Tetragonal V2OsB2 from first principles

The starting structure is that of Nb2OsB2 (P4/mnc), with Nb replaced by V.

Method
VASP relaxed the atoms and the lattice in PBE, with PBE PAW potentials (B, V_pv, Os), a 520 eV cutoff, Gaussian smearing of 0.1 eV and 5×5×4 k-points along the computed cell's own vectors. The spins are collinear and spin–orbit coupling is left out, so no moment has an orbital part. An atom's moment is the part within a sphere round it, so the atoms' moments needn't add up to the cell's.

Computing times, on virtual CPUs of a shared server
Method | k-points | Work | Runs | Total CPU time
PBE (VASP) | 5×5×4 | 1 cell of 20 atoms, relaxed | 4 | 68 min
A total includes any relaxation, mostly from another method's geometry, and further runs for band edges, spin states, other properties or references, whose cells and meshes can differ.

The PBE formation energy is against the pure elements, each relaxed by the same method, and has no fitted corrections. In a test on known compounds, such values lay typically 0.05 eV per atom from measured enthalpies, and over 0.18 in one case of ten. It doesn't show whether the crystal is stable against other compounds.

Results
Net spin moment of the 20-atom cell: PBE gives 0.00 μB
Formation energy: PBE gives −0.619 eV/atom
Volume: PBE gives 10.25 Å³ per atom

In PBE the state given has no atom with a moment of 0.1 μB or more, and no gap or one of under 0.1 eV. Its spins started with sizes of 2.5 μB on V. The crystal was first relaxed from a start with parallel spins, and two other patterns of signs were then tried at that geometry. Both ended with much the same moments as the first. An order that wasn't tried may lie lower. The relaxation kept the symmetry of the atoms and their starting spins. Any distortions of under 0.02 Å were then averaged out.

Structure
The crystal is tetragonal (P4/mnc). Its 20-atom cell in JSON:
{"lattice_angstrom": [[5.695, 0.0, 0.0], [0.0, 5.695, 0.0], [0.0, 0.0, 6.3213]], "species": ["B", "B", "B", "B", "B", "B", "B", "B", "V", "V", "V", "V", "V", "V", "V", "V", "Os", "Os", "Os", "Os"], "fractional": [[0.3854, 0.8854, 0.25], [0.6146, 0.1146, 0.25], [0.1146, 0.3854, 0.75], [0.8854, 0.6146, 0.75], [0.8854, 0.6146, 0.25], [0.1146, 0.3854, 0.25], [0.3854, 0.8854, 0.75], [0.6146, 0.1146, 0.75], [0.6609, 0.8183, 0.5], [0.3391, 0.1817, 0.5], [0.8391, 0.3183, 0.0], [0.1609, 0.6817, 0.0], [0.8183, 0.3391, 0.5], [0.1817, 0.6609, 0.5], [0.3183, 0.1609, 0.0], [0.6817, 0.8391, 0.0], [0.5, 0.5, 0.2222], [0.0, 0.0, 0.7222], [0.5, 0.5, 0.7778], [0.0, 0.0, 0.2778]]}

Spin moments in μB, in the same order of atoms:
PBE: 0.00 0.00 0.00 0.00 0.00 0.00 0.00 0.00 0.00 0.00 0.00 0.00 0.00 0.00 0.00 0.00 0.00 0.00 0.00 0.00